Relaxed structures: Zn2CdO3

Films of Zn2CdO3 were cut with (100) or (110) faces. Each has the bulk's composition, and bare surfaces. Indices refer to the conventional cell of the ordered crystal (Cmc21). The in-plane lattice was held at the bulk's, and all atoms relaxed.

Zn2CdO3 (Cmc21), relaxed in PBEsol+D3 (SIESTA):
{"group": "Cmc2_1", "cell": {"a": 10.097, "b": 5.822, "c": 5.291}, "sites": [["Cd", "4a", 0, 0.1782, 0.011], ["O", "4a", 0, 0.1928, 0.5902], ["O", "8b", 0.1818, 0.3495, 0.1328], ["Zn", "8b", 0.1709, 0.3355, 0.5041]]}

The (100) surface of Zn2CdO3 (Cmc21), 10.1 Å film, relaxed in r2SCAN (VASP):
24
Lattice="5.851 0 0 0 5.3435 0 0 0 21.7285" pbc="T T F"
O 0.956 1.918 6.488
O 4.895 4.59 6.488
Zn 0.677 0.104 6.81
Zn 5.174 2.776 6.81
O 4.112 2.151 8.327
Cd 1.962 2.597 8.291
O 1.739 4.822 8.327
Cd 3.889 5.269 8.291
Zn 4.925 2.639 10.082
Zn 0.926 5.31 10.082
O 0.918 1.946 10.158
O 4.933 4.618 10.158
O 3.843 1.946 11.571
Zn 1.999 2.639 11.646
O 2.008 4.618 11.571
Zn 3.852 5.31 11.646
O 1.187 2.151 13.401
Cd 4.887 2.597 13.438
O 4.664 4.822 13.401
Cd 0.964 5.269 13.438
Zn 3.603 0.104 14.918
Zn 2.248 2.776 14.918
O 3.881 1.918 15.241
O 1.97 4.59 15.241

The (100) surface of Zn2CdO3 (Cmc21), 10.1 Å film, relaxed in PBEsol (GPAW):
24
Lattice="5.8159 0 0 0 5.3356 0 0 0 21.7285" pbc="T T F"
O 0.974 1.916 6.519
O 4.842 4.584 6.519
Zn 0.633 0.127 6.87
Zn 5.183 2.795 6.87
O 4.092 2.128 8.345
Cd 1.971 2.598 8.31
O 1.724 4.796 8.345
Cd 3.845 5.266 8.31
Zn 4.903 2.631 10.087
Zn 0.912 5.299 10.087
O 0.926 1.937 10.151
O 4.89 4.605 10.151
O 3.834 1.937 11.577
Zn 1.995 2.631 11.642
O 1.982 4.605 11.577
Zn 3.82 5.299 11.642
O 1.184 2.128 13.383
Cd 4.879 2.598 13.418
O 4.632 4.796 13.383
Cd 0.937 5.266 13.418
Zn 3.541 0.127 14.859
Zn 2.275 2.795 14.859
O 3.882 1.916 15.209
O 1.934 4.584 15.209

The (100) surface of Zn2CdO3 (Cmc21), 10.1 Å film, relaxed in PBEsol+D3 (SIESTA):
24
Lattice="5.8218 0 0 0 5.2917 0 0 0 21.7285" pbc="T T F"
O 0.989 1.929 6.466
O 4.833 4.575 6.466
Zn 0.646 0.128 6.846
Zn 5.175 2.774 6.846
O 4.104 2.117 8.34
Cd 1.959 2.549 8.301
O 1.718 4.763 8.34
Cd 3.862 5.195 8.301
Zn 4.904 2.599 10.087
Zn 0.918 5.245 10.087
O 0.921 1.922 10.154
O 4.901 4.568 10.154
O 3.832 1.922 11.575
Zn 1.993 2.599 11.642
O 1.99 4.568 11.575
Zn 3.829 5.245 11.642
O 1.193 2.117 13.389
Cd 4.87 2.549 13.428
O 4.629 4.763 13.389
Cd 0.951 5.195 13.428
Zn 3.557 0.128 14.883
Zn 2.265 2.774 14.883
O 3.9 1.929 15.263
O 1.922 4.575 15.263

The (110) surface of Zn2CdO3 (Cmc21), 10.1 Å film, relaxed in r2SCAN (VASP):
24
Lattice="5.8546 0 0 0 5.3435 0 0 0 21.4312" pbc="T T F"
O 1.152 4.609 6.473
O 4.925 2.16 6.61
Cd 5.026 0.031 6.656
Zn 0.842 2.787 6.787
O 2.021 1.933 8.048
Zn 1.981 5.301 8.089
Zn 3.855 2.636 8.166
O 3.809 4.613 8.32
O 0.88 4.836 9.703
O 4.676 1.94 9.855
Cd 0.931 2.591 9.876
Zn 4.814 5.304 9.884
Zn 3.955 2.633 11.547
O 4.092 4.612 11.576
Cd 1.983 5.263 11.556
O 2.034 2.164 11.728
O 4.959 1.941 13.112
Zn 0.932 2.629 13.342
Zn 4.913 5.308 13.265
O 0.892 4.604 13.383
Zn 2.072 0.115 14.644
Cd 3.742 2.703 14.775
O 3.843 4.832 14.821
O 1.762 1.937 14.958

The (110) surface of Zn2CdO3 (Cmc21), 10.1 Å film, relaxed in PBEsol (GPAW):
24
Lattice="5.8195 0 0 0 5.3356 0 0 0 21.4312" pbc="T T F"
O 1.154 4.599 6.481
O 4.88 2.155 6.617
Cd 5.036 0.06 6.714
Zn 0.813 2.798 6.839
O 2.003 1.926 8.078
Zn 1.978 5.289 8.094
Zn 3.833 2.633 8.18
O 3.8 4.604 8.322
O 0.887 4.809 9.708
O 4.656 1.931 9.862
Cd 0.923 2.59 9.89
Zn 4.796 5.292 9.889
Zn 3.919 2.624 11.542
Cd 1.973 5.257 11.542
O 4.059 4.599 11.569
O 2.009 2.141 11.723
O 4.916 1.936 13.109
Zn 0.918 2.621 13.337
Zn 4.883 5.3 13.251
O 0.894 4.593 13.354
Zn 2.083 0.13 14.592
Cd 3.679 2.727 14.718
O 3.836 4.822 14.814
O 1.742 1.931 14.95

The (110) surface of Zn2CdO3 (Cmc21), 10.1 Å film, relaxed in PBEsol+D3 (SIESTA):
24
Lattice="5.8272 0 0 0 5.2917 0 0 0 21.4312" pbc="T T F"
O 1.179 4.588 6.433
O 4.873 2.171 6.579
Cd 5.044 0.057 6.72
Zn 0.823 2.78 6.819
O 1.999 1.916 8.075
Zn 1.972 5.235 8.081
Zn 3.837 2.602 8.166
O 3.797 4.57 8.331
O 0.88 4.765 9.691
O 4.649 1.912 9.848
Cd 0.92 2.536 9.897
Zn 4.798 5.235 9.895
Zn 3.929 2.589 11.536
Cd 1.98 5.181 11.534
O 4.079 4.558 11.583
O 2.02 2.119 11.74
O 4.93 1.924 13.1
Zn 0.929 2.589 13.35
Zn 4.89 5.248 13.265
O 0.901 4.562 13.356
Zn 2.077 0.134 14.612
Cd 3.683 2.703 14.712
O 3.854 4.817 14.853
O 1.721 1.942 14.998
